Mg2ScGa3O8 (R-3m)

Mg2ScGa3O8 was modelled from Mg2InGa3O8 (R-3m; itself made from MgGa2O4 by substitution) by replacing In by Sc.

PBEsol: plane-wave DFT (VASP), gave the structure
mBJ: DFT with a model potential (VASP), at the PBEsol geometry
SevenNet-l3i5: machine-learned potential, relaxed for itself

Computing times, on virtual CPUs of a shared server
Method | k-points | One run
PBEsol (VASP) | 6×6×6 | 3.6 min on 1 CPU
mBJ (VASP) | 6×6×6 | 5.5 min on 2 CPUs
SevenNet-l3i5 | n/a | 1.3 s on 1 CPU
One run is the wall time to compute the 14-atom cell from scratch, at fixed geometry with those k-points, plus any analysis of its bands, orbitals and charges, which differs between methods.

Property | PBEsol | mBJ | SevenNet-l3i5
Band gap (eV) | 3.26 | 5.47 | n/a
Formation energy (eV/atom) | −2.505 | n/a | −2.396
Volume per atom (Å³) | 10.82 | n/a | 11.15
Bulk modulus (GPa) | n/a | n/a | 152
Harmonic-mean electron mass (m_e) | 0.308 | 0.440 | n/a

In PBEsol the gap is direct; the valence edge is mainly O p.

At 0 K, SevenNet-l3i5 finds no imaginary vibration at the zone centre.

The crystal is trigonal (R-3m). Its primitive cell in fractional coordinates:
a, b, c = 6.003, 6.003, 6.003 Å; α, β, γ = 59.57°, 59.57°, 59.57°
O 0.2188 0.7544 0.7544
O 0.2396 0.2396 0.2396
O 0.2456 0.2456 0.7812
O 0.2456 0.7812 0.2456
O 0.7544 0.7544 0.2188
O 0.7544 0.2188 0.7544
O 0.7812 0.2456 0.2456
O 0.7604 0.7604 0.7604
Mg 0.3774 0.3774 0.3774
Mg 0.6226 0.6226 0.6226
Ga 0.5 0 0
Ga 0 0.5 0
Ga 0 0 0.5
Sc 0 0 0

Mg has 4 O at 1.97 to 2.03 Å; Sc has 6 O at 2.09 Å; Ga has 6 O at 2.01 to 2.03 Å.